Magnetic moments of Sr2CuFe2O5 (Immm)

The starting structure is that of Sr2Cu3O5 (Immm), with the Cu on one of its sites replaced by Fe.

VASP relaxed the atoms and the lattice in PBE+U, with PBE PAW potentials (O, Fe_pv, Cu, Sr_sv), a 520 eV cutoff, Gaussian smearing of 0.05 eV, U = 5.3 eV on Fe d and 4×4×4 k-points along the computed cell's own vectors. r2SCAN was run once at that geometry, with no U, from the same starting spins. The spins are collinear and spin–orbit coupling is left out, so no moment has an orbital part. An atom's moment is the part within a sphere round it, so the atoms' moments needn't add up to the cell's. In a test, such moments on V to Ni lay typically 0.2 to 0.4 μB from measured ordered moments. In a test, a search of spin orders like the one below ended with antiparallel spins for three in four known antiferromagnets, and with parallel ones for seven in eight ferromagnets.

Computing times, on virtual CPUs of a shared Intel Xeon server
Method | k-points | Work | Runs | Total CPU time
PBE+U (VASP) | 4×4×4 | 1 cell of 20 atoms, relaxed | 10 | 7.1 h
r2SCAN (VASP) | 4×4×4 | 1 cell of 20 atoms, fixed geometry | 1 | 1.9 h
A total includes any relaxation, mostly from another method's geometry, and further runs for band edges, spin states, other properties or references, whose cells and meshes can differ.

The PBE+U formation energy is against the pure elements, each relaxed by the same method but with no U on Fe. It includes the fitted corrections of Wang et al. (2021) that the Materials Project uses: −0.687 eV for each O and −2.256 eV for each Fe. In a test on known compounds, such values lay typically 0.05 eV per atom from measured enthalpies, and over 0.18 in one case of ten. It doesn't show whether the crystal is stable against other compounds.

Property | Method and value
Net spin moment of the 20-atom cell | PBE+U gives 0.00 μB, r2SCAN gives 0.00 μB
Formation energy | PBE+U gives −2.030 eV/atom
Volume | PBE+U gives 13.35 Å³ per atom

In PBE+U the state given has antiparallel spins that cancel, and a gap at the computed k-points. Its spins started with sizes of 5 μB on Fe. The cell was doubled to hold this order. The crystal was first relaxed from a start with parallel spins, and two other patterns of signs were then tried at that geometry. The lower lay 30 meV per atom of Fe below the first state, so it was relaxed in its turn and is the one given. The first had parallel spins, with a net moment of 15.50 μB for this cell. An order that wasn't tried may lie lower. The relaxation kept the symmetry of the atoms and their starting spins. Any distortions of under 0.02 Å were then averaged out.

The crystal is orthorhombic (Immm). Its 20-atom cell in POSCAR format:
Sr2CuFe2O5
1.0
3.4 -4.2459 0
3.4 4.2458 0
1.7 -2.1229 9.2511
O Fe Cu Sr
10 4 2 4
Direct
0.8965 0 0.2069
0.1035 0 0.7931
0.75 0.25 0
0.968 0.25 0.5641
0.032 0.75 0.4359
0.3965 0.5 0.2069
0.6035 0.5 0.7931
0.25 0.75 0
0.468 0.75 0.5641
0.532 0.25 0.4359
0.2123 0 0.5754
0.7877 0 0.4246
0.7123 0.5 0.5754
0.2877 0.5 0.4246
0 0 0
0.5 0.5 0
0.6028 0 0.7944
0.3972 0 0.2056
0.1028 0.5 0.7944
0.8972 0.5 0.2056

Spin moments in μB, in the same order of atoms:
PBE+U: 0.01 0.01 0.00 0.00 0.00 −0.01 −0.01 0.00 0.00 0.00 3.66 3.66 −3.66 −3.66 −0.24 0.24 0.00 0.00 0.00 0.00
r2SCAN: 0.10 0.10 0.00 0.00 0.00 −0.10 −0.10 0.00 0.00 0.00 3.58 3.58 −3.58 −3.58 −0.16 0.16 0.00 0.00 0.00 0.00